Relaxed structures: AlN

Biaxial strain was applied to AlN in the (111) plane. Positive strain is tensile. The atoms and the rest of the lattice relaxed, so that the only stress is the imposed one.

AlN (Fm-3m), relaxed in vdW-DF-C09 (SIESTA):
{"group": "Fm-3m", "cell": {"a": 4.074}, "sites": [["Al", "4a", 0, 0, 0], ["N", "4b", 0, 0, 0.5]]}

AlN (Fm-3m), -0.5% biaxial strain in the (111) plane, relaxed in r2SCAN (VASP):
{"group": "R-3m", "cell": {"a": 2.838, "c": 6.992}, "sites": [["Al", "3a", 0, 0, 0], ["N", "3b", 0, 0, 0.5]]}

AlN (Fm-3m), -0.5% biaxial strain in the (111) plane, relaxed in PBEsol (Quantum ESPRESSO):
{"group": "R-3m", "cell": {"a": 2.849, "c": 7.019}, "sites": [["Al", "3a", 0, 0, 0], ["N", "3b", 0, 0, 0.5]]}

AlN (Fm-3m), -0.5% biaxial strain in the (111) plane, relaxed in N12 (VASP):
{"group": "R-3m", "cell": {"a": 2.817, "c": 6.94}, "sites": [["Al", "3a", 0, 0, 0], ["N", "3b", 0, 0, 0.5]]}

AlN (Fm-3m), -0.5% biaxial strain in the (111) plane, relaxed in vdW-DF-C09 (SIESTA):
{"group": "R-3m", "cell": {"a": 2.866, "c": 7.06}, "sites": [["Al", "3a", 0, 0, 0], ["N", "3b", 0, 0, 0.5]]}

AlN (Fm-3m), -1% biaxial strain in the (111) plane, relaxed in r2SCAN (VASP):
{"group": "R-3m", "cell": {"a": 2.824, "c": 6.997}, "sites": [["Al", "3a", 0, 0, 0], ["N", "3b", 0, 0, 0.5]]}

AlN (Fm-3m), -1% biaxial strain in the (111) plane, relaxed in N12 (VASP):
{"group": "R-3m", "cell": {"a": 2.803, "c": 6.946}, "sites": [["Al", "3a", 0, 0, 0], ["N", "3b", 0, 0, 0.5]]}

AlN (Fm-3m), -1% biaxial strain in the (111) plane, relaxed in vdW-DF-C09 (SIESTA):
{"group": "R-3m", "cell": {"a": 2.852, "c": 7.065}, "sites": [["Al", "3a", 0, 0, 0], ["N", "3b", 0, 0, 0.5]]}

AlN (Fm-3m), -1.5% biaxial strain in the (111) plane, relaxed in r2SCAN (VASP):
{"group": "R-3m", "cell": {"a": 2.81, "c": 7.002}, "sites": [["Al", "3a", 0, 0, 0], ["N", "3b", 0, 0, 0.5]]}

AlN (Fm-3m), -1.5% biaxial strain in the (111) plane, relaxed in PBEsol (Quantum ESPRESSO):
{"group": "R-3m", "cell": {"a": 2.82, "c": 7.031}, "sites": [["Al", "3a", 0, 0, 0], ["N", "3b", 0, 0, 0.5]]}

AlN (Fm-3m), -1.5% biaxial strain in the (111) plane, relaxed in N12 (VASP):
{"group": "R-3m", "cell": {"a": 2.789, "c": 6.952}, "sites": [["Al", "3a", 0, 0, 0], ["N", "3b", 0, 0, 0.5]]}

AlN (Fm-3m), -1.5% biaxial strain in the (111) plane, relaxed in vdW-DF-C09 (SIESTA):
{"group": "R-3m", "cell": {"a": 2.838, "c": 7.07}, "sites": [["Al", "3a", 0, 0, 0], ["N", "3b", 0, 0, 0.5]]}

AlN (Fm-3m), -1.5% biaxial strain in the (111) plane, other dimensions held, relaxed in r2SCAN (VASP):
{"group": "R-3m", "cell": {"a": 2.81, "c": 6.987}, "sites": [["Al", "3a", 0, 0, 0], ["N", "3b", 0, 0, 0.5]]}

AlN (Fm-3m), -1.5% biaxial strain in the (111) plane, other dimensions held, relaxed in PBEsol (Quantum ESPRESSO):
{"group": "R-3m", "cell": {"a": 2.82, "c": 7.013}, "sites": [["Al", "3a", 0, 0, 0], ["N", "3b", 0, 0, 0.5]]}

AlN (Fm-3m), -1.5% biaxial strain in the (111) plane, other dimensions held, relaxed in N12 (VASP):
{"group": "R-3m", "cell": {"a": 2.789, "c": 6.935}, "sites": [["Al", "3a", 0, 0, 0], ["N", "3b", 0, 0, 0.5]]}

AlN (Fm-3m), -1.5% biaxial strain in the (111) plane, other dimensions held, relaxed in vdW-DF-C09 (SIESTA):
{"group": "R-3m", "cell": {"a": 2.838, "c": 7.056}, "sites": [["Al", "3a", 0, 0, 0], ["N", "3b", 0, 0, 0.5]]}
